Relaxed structures: Mo3Sb7

In Mo3Sb7, one Sb atom in 28 (7-fold site) was replaced by P, Ge or Sn. All runs used one cell of 40 atoms, in which the atoms and the lattice relaxed.

Mo3Sb7 (Im-3m), relaxed in PBEsol (VASP):
{"group": "Im-3m", "cell": {"a": 9.542}, "sites": [["Mo", "12e", 0, 0, 0.3425], ["Sb", "12d", 0, 0.25, 0.5], ["Sb", "16f", 0.1612, 0.1612, 0.1612]]}

P substituting for Sb (7-fold site) in Mo3Sb7 (Im-3m), 1 in 28, relaxed in PBEsol (VASP):
{"group": "R3m", "cell": {"a": 13.439, "c": 16.46}, "sites": [["Mo", "9b", 0.1036, 0.5518, 0.5532], ["Mo", "9b", 0.1046, 0.5523, 0.0519], ["Mo", "9b", 0.2186, 0.1093, 0.1158], ["Mo", "9b", 0.2187, 0.4374, 0.2819], ["P", "3a", 0, 0, 0.1494], ["Sb", "3a", 0, 0, 0.325], ["Sb", "3a", 0, 0, 0.6621], ["Sb", "3a", 0, 0, 0.839], ["Sb", "9b", 0.1082, 0.2164, 0.5546], ["Sb", "9b", 0.1082, 0.2164, 0.0557], ["Sb", "9b", 0.2103, 0.1052, 0.4459], ["Sb", "9b", 0.2137, 0.1068, 0.9476], ["Sb", "18c", 0.0022, 0.2523, 0.7514], ["Sb", "18c", 0.0842, 0.4172, 0.9161]]}

Ge substituting for Sb (7-fold site) in Mo3Sb7 (Im-3m), 1 in 28, relaxed in PBEsol (VASP):
{"group": "R3m", "cell": {"a": 13.47, "c": 16.484}, "sites": [["Ge", "3a", 0, 0, 0.8481], ["Mo", "9b", 0.1041, 0.552, 0.0521], ["Mo", "9b", 0.1075, 0.5537, 0.5519], ["Mo", "9b", 0.2192, 0.4385, 0.78], ["Mo", "9b", 0.2193, 0.4387, 0.2809], ["Sb", "3a", 0, 0, 0.1609], ["Sb", "3a", 0, 0, 0.3379], ["Sb", "3a", 0, 0, 0.6656], ["Sb", "9b", 0.107, 0.2139, 0.5544], ["Sb", "9b", 0.1077, 0.2154, 0.0534], ["Sb", "9b", 0.2115, 0.1058, 0.9444], ["Sb", "9b", 0.215, 0.1075, 0.4458], ["Sb", "18c", 0.0005, 0.2498, 0.7506], ["Sb", "18c", 0.0835, 0.416, 0.9159]]}

Sn substituting for Sb (7-fold site) in Mo3Sb7 (Im-3m), 1 in 28, relaxed in PBEsol (VASP):
{"group": "R3m", "cell": {"a": 13.497, "c": 16.531}, "sites": [["Mo", "9b", 0.1047, 0.5523, 0.5522], ["Mo", "9b", 0.1057, 0.5528, 0.053], ["Mo", "9b", 0.2174, 0.4348, 0.7807], ["Mo", "9b", 0.2192, 0.4384, 0.2804], ["Sb", "3a", 0, 0, 0.3422], ["Sb", "3a", 0, 0, 0.6617], ["Sb", "3a", 0, 0, 0.839], ["Sb", "9b", 0.1058, 0.2116, 0.0541], ["Sb", "9b", 0.107, 0.214, 0.5536], ["Sb", "9b", 0.2159, 0.1079, 0.9457], ["Sb", "9b", 0.2173, 0.1086, 0.4457], ["Sb", "18c", 0.0008, 0.2502, 0.2503], ["Sb", "18c", 0.0841, 0.4162, 0.416], ["Sn", "3a", 0, 0, 0.163]]}
